Relaxed structures: Hf3AlN

Films of Hf3AlN with (110) faces were cut to different thicknesses. Each has the bulk's composition, and bare surfaces. Indices refer to the conventional cell of the ordered crystal (Cmcm). The in-plane lattice was held at the bulk's, and all atoms relaxed.

The (110) surface of Hf3AlN (Cmcm), 6.3 Å film, relaxed in PBEsol (VASP):
20
Lattice="8.8121 0 0 0 5.8797 0 0 0 18.5075" pbc="T T F"
Hf 0.423 0.849 6.732
Hf 3.983 0.849 6.732
Al 6.609 2.102 6.681
Hf 2.203 4.498 7.708
N 0.024 5.014 7.749
N 4.382 5.014 7.749
Hf 6.609 5.379 7.886
Al 2.203 1.861 8.51
Hf 4.801 3.086 8.684
Hf 8.417 3.086 8.684
Hf 0.395 0.044 9.824
Hf 4.011 0.044 9.824
Al 6.609 1.268 9.997
Hf 2.203 3.63 10.622
N 4.43 3.996 10.759
N 8.788 3.996 10.759
Hf 6.609 4.511 10.8
Al 2.203 1.027 11.827
Hf 4.829 2.28 11.775
Hf 8.389 2.28 11.775

The (110) surface of Hf3AlN (Cmcm), 9.5 Å film, relaxed in PBEsol (VASP):
30
Lattice="8.8121 0 0 0 5.8797 0 0 0 21.6661" pbc="T T F"
Hf 0.438 0.88 6.735
Hf 3.968 0.88 6.735
Al 6.609 2.114 6.821
Hf 2.203 4.473 7.622
N 0.032 5.014 7.718
N 4.374 5.014 7.718
Hf 6.609 5.34 7.818
Al 2.203 1.868 8.549
Hf 4.771 3.122 8.776
Hf 8.447 3.122 8.776
Hf 0.401 0.017 9.739
Hf 4.005 0.017 9.739
Al 6.609 1.279 9.954
Hf 2.203 3.598 10.746
N 0 4.046 10.833
N 4.406 4.046 10.833
Hf 6.609 4.494 10.92
Al 2.203 0.934 11.712
Hf 4.808 2.196 11.927
Hf 8.411 2.196 11.927
Hf 0.365 4.971 12.89
Hf 4.041 4.971 12.89
Al 6.609 0.345 13.117
Hf 2.203 2.752 13.849
N 4.438 3.078 13.948
N 8.78 3.078 13.948
Hf 6.609 3.619 14.044
Al 2.203 0.098 14.845
Hf 4.844 1.333 14.931
Hf 8.374 1.333 14.931

The (110) surface of Hf3AlN (Cmcm), 12.6 Å film, relaxed in PBEsol (VASP):
40
Lattice="8.8121 0 0 0 5.8797 0 0 0 24.8246" pbc="T T F"
Hf 0.425 0.88 6.731
Hf 3.981 0.88 6.731
Al 6.609 2.12 6.819
Hf 2.203 4.48 7.623
N 0.029 5.018 7.723
N 4.377 5.018 7.723
Hf 6.609 5.356 7.861
Al 2.203 1.869 8.53
Hf 4.758 3.123 8.776
Hf 8.46 3.123 8.776
Hf 0.395 0.034 9.737
Hf 4.011 0.034 9.737
Al 6.609 1.312 10.015
Hf 2.203 3.61 10.699
N 0.001 4.048 10.831
N 4.405 4.048 10.831
Hf 6.609 4.497 10.895
Al 2.203 0.94 11.703
Hf 4.781 2.212 11.997
Hf 8.437 2.212 11.997
Hf 0.375 4.964 12.828
Hf 4.031 4.964 12.828
Al 6.609 0.356 13.122
Hf 2.203 2.679 13.93
N 4.407 3.128 13.993
N 8.811 3.128 13.993
Hf 6.609 3.566 14.126
Al 2.203 5.864 14.81
Hf 4.801 1.262 15.088
Hf 8.417 1.262 15.088
Hf 0.352 4.053 16.049
Hf 4.054 4.053 16.049
Al 6.609 5.307 16.294
Hf 2.203 1.82 16.963
N 4.435 2.158 17.102
N 8.783 2.158 17.102
Hf 6.609 2.696 17.202
Al 2.203 5.056 18.005
Hf 4.831 0.416 18.094
Hf 8.387 0.416 18.094
